Relaxed structures: RbKCdO2

Films of RbKCdO2 were cut with (100) or (110) faces. Each has the bulk's composition, and bare surfaces. The in-plane lattice was held at the bulk's, and all atoms relaxed.

The (100) surface of RbKCdO2 (I4mm), 8.0 Å film, relaxed in HSE06 (VASP):
20
Lattice="14.3955 0 0 0 4.0474 0 0 0 18.9778" pbc="T T F"
Rb 7.632 2.024 6.228
K 1.858 2.024 6.459
Cd 11.944 2.024 6.897
O 13.895 2.024 7.038
O 9.999 2.024 7.153
O 2.764 0 7.909
Cd 4.735 0 7.914
O 6.705 0 7.853
K 9.569 0 8.735
Rb 14.364 0 8.826
K 2.372 2.024 10.243
Rb 7.166 2.024 10.151
O 9.962 2.024 11.069
Cd 11.933 2.024 11.063
O 13.902 2.024 11.125
O 2.801 0 11.825
O 6.697 0 11.939
Cd 4.747 0 12.081
K 9.056 0 12.519
Rb 0.435 0 12.75

The (100) surface of RbKCdO2 (I4mm), 8.0 Å film, relaxed in PBEsol (VASP):
20
Lattice="14.2373 0 0 0 3.9872 0 0 0 18.9778" pbc="T T F"
Rb 7.538 1.994 6.251
K 1.847 1.994 6.475
Cd 11.812 1.994 6.988
O 13.761 1.994 7.086
O 9.865 1.994 7.207
O 2.71 0 7.946
O 6.647 0 7.881
Cd 4.68 0 7.96
K 9.482 0 8.794
Rb 14.206 0 8.872
Rb 7.087 1.994 10.106
K 2.363 1.994 10.184
O 9.829 1.994 11.031
Cd 11.799 1.994 11.017
O 13.765 1.994 11.097
O 2.746 0 11.771
O 6.643 0 11.892
Cd 4.693 0 11.99
K 8.966 0 12.502
Rb 0.42 0 12.726

The (100) surface of RbKCdO2 (I4mm), 8.0 Å film, relaxed in r2SCAN (VASP):
20
Lattice="14.3719 0 0 0 3.9992 0 0 0 18.9778" pbc="T T F"
Rb 7.621 2 6.235
K 1.856 2 6.466
Cd 11.921 2 6.983
O 13.879 2 7.067
O 9.968 2 7.211
O 2.748 0 7.949
O 6.699 0 7.885
Cd 4.725 0 7.966
K 9.557 0 8.81
Rb 14.352 0 8.878
Rb 7.166 2 10.099
K 2.371 2 10.168
O 9.934 2 11.029
Cd 11.911 2 11.012
O 13.885 2 11.093
O 2.782 0 11.767
O 6.693 0 11.911
Cd 4.735 0 11.994
K 9.042 0 12.512
Rb 0.435 0 12.742

The (110) surface of RbKCdO2 (I4mm), 11.3 Å film, relaxed in PBEsol (VASP):
20
Lattice="7.6566 0.0133 0 -2.0855 5.239 0 0 0 21.4538" pbc="T T F"
Rb 6.549 2.607 6.378
O 0.398 0.158 6.501
Cd 2.226 0.886 6.556
K 3.525 4.438 6.649
O 4.052 1.613 6.674
O -0.603 2.794 9.223
Rb 0.023 0.009 9.347
K 4.51 1.795 9.349
Cd 1.224 3.522 9.255
O 3.053 4.25 9.326
O 4.096 1.63 12.128
Rb -1.02 2.629 12.107
K 3.467 4.415 12.105
O 0.439 0.175 12.231
Cd 2.267 0.903 12.199
K 4.567 1.818 14.805
O 3.009 4.232 14.78
Cd 1.183 3.506 14.898
O -0.645 2.778 14.953
Rb 5.506 5.226 15.076
